Monoclinic Zn4Sn2SiGeN8 from first principles

This crystal was derived from Zn2SnGeN4 (Pmn21) by replacing 50% of the Ge by Si in an ordered pattern.

How was it computed?
We optimised the atoms and lattice with plane-wave r2SCAN in VASP, keeping the symmetry. We then ran the hybrid HSE06 (VASP) on the result. For comparison we relaxed it with PBEsol (VASP).

Computing times, on virtual CPUs of a shared Intel Xeon server
Method | k-points | One run
r2SCAN (VASP) | 4×5×5 | 3.8 min on 12 CPUs
PBEsol (VASP) | 4×5×5 | 3.8 min on 2 CPUs
mBJ (VASP) | 4×5×5 | 5.2 min on 2 CPUs
mTASK (VASP) | 4×5×5 | 26 min on 4 CPUs
PBE0 (VASP) | 2×3×3 | 7.1 min on 16 CPUs
HSE06 (VASP) | 2×3×3 | 6 min on 16 CPUs
One run is the wall time to compute the 16-atom cell from scratch, at fixed geometry with those k-points, plus any analysis of its bands, orbitals and charges, which differs between methods.

Optical values are for the mean permittivity over polarisations, from direct transitions, broadened by 0.1 eV or more, and lack excitons, local fields and phonons. They have a k-mesh of their own (6×8×8), which can leave them a few per cent off. For HSE06 they come from the transitions of r2SCAN, all moved by the difference between the direct gaps, which can jump by a few tenths of an eV where that gap changes its k-point or its bands. The onset of absorption is not the band gap. In tests on known crystals, it was typically 23% too low in PBEsol and 8% too low in r2SCAN, but 9% too high with the hybrid HSE06.

Where are the atoms?
The crystal is monoclinic (Pm). Its primitive cell in extended XYZ format, in Å:
16
Lattice="0 6.4247 0 -0.0056 0 5.668 5.3 0 -0.0052" pbc="T T T"
N 0.579 0 3.523
N 3.223 3.212 2.035
N 3.548 0 1.847
N 0.777 3.212 3.84
N 0.595 1.431 1.014
N 3.261 1.698 4.698
N 0.595 4.994 1.014
N 3.261 4.727 4.698
Zn -0.001 1.566 4.734
Zn 2.643 1.584 0.942
Zn -0.001 4.858 4.734
Zn 2.643 4.841 0.942
Si 5.296 0 1.854
Ge 2.635 3.212 3.813
Sn 2.647 0 3.693
Sn 5.296 3.212 1.926

What does the calculation predict?
Band gap (eV): r2SCAN gives 1.35, HSE06 gives 2.28, PBEsol gives 0.94
Formation energy (eV/atom): r2SCAN gives −0.386, PBEsol gives −0.345
Volume per atom (Å³): r2SCAN gives 12.06, PBEsol gives 12.00
Onset of strong absorption (10 per μm), in eV: r2SCAN gives 3.39, HSE06 gives 3.82, PBEsol gives 2.96

In r2SCAN the gap is direct; the valence edge is mainly N p. PBE0 typically makes a semiconductor's gap 0.5 eV too wide. The hybrid PBE0 in the program VASP disagrees on the band gap, giving 2.97 eV.

What is known of its stability?
At 0 K, the machine-learned potential PET-OMAD-S finds no imaginary vibration in a supercell of 32 atoms.